Relaxed structures: GeSiO4

One point defect at a time was put into GeSiO4: O vacancy (site 3 of 4); Si-on-Ge antisite; O interstitial. The perfect cell has 24 atoms. Its lattice was held, and the atoms relaxed.

A neutral Si-on-Ge antisite in GeSiO4 (P21), 24-atom cell, relaxed in PBEsol (VASP):
24
Lattice="4.999 -5.0383 -0.0002 4.999 5.0383 -0.0002 4.9732 0 7.0358" pbc="T T T"
O 5.1 -0.715 0.568
O 5.12 4.413 0.575
Si 5.313 -4.072 0.899
Ge 5.293 0.992 0.893
O 6.863 -3.809 1.316
O 6.951 1.275 1.328
O 9.398 1.388 2.173
O 4.325 1.433 2.267
Si 7.746 -3.489 2.644
Si 7.854 1.551 2.653
O 7.473 -1.974 3.143
O 7.641 3.061 3.198
O 7.388 -4.494 3.862
O 7.529 0.536 3.874
Si 7.173 -0.963 4.371
Si 7.176 4.064 4.383
O 10.594 -1.188 4.723
O 5.588 -1.012 4.75
O 7.998 -1.348 5.725
O 7.992 3.82 5.773
Ge 9.673 -1.592 6.146
Ge 9.673 3.553 6.153
O 9.885 1.838 6.446
O 9.907 -3.27 6.565

A neutral O interstitial in GeSiO4 (P21), 24-atom cell, relaxed in PBEsol (VASP):
25
Lattice="4.999 -5.0383 -0.0002 4.999 5.0383 -0.0002 4.9732 0 7.0358" pbc="T T T"
O 5.63 -1.131 0.339
O 5.117 4.29 0.677
Ge 5.358 -4.054 0.841
Ge 5.243 1.254 1.097
O 4.681 -0.435 1.209
O 7.027 -3.735 1.252
O 6.956 1.389 1.362
O 9.445 1.473 2.235
O 4.324 1.885 2.433
Si 7.715 -3.309 2.672
Si 7.892 1.654 2.67
O 7.249 -1.839 3.144
O 7.754 3.187 3.157
O 7.399 -4.38 3.853
O 7.515 0.666 3.907
Si 7.217 4.158 4.328
Si 7.142 -0.834 4.402
O 10.626 -1.196 4.54
O 5.593 -0.874 4.877
O 8.077 -1.28 5.674
O 7.976 3.864 5.743
Ge 9.734 -1.741 5.926
Ge 9.633 3.56 6.188
O 9.831 -3.464 6.287
O 9.855 1.844 6.516
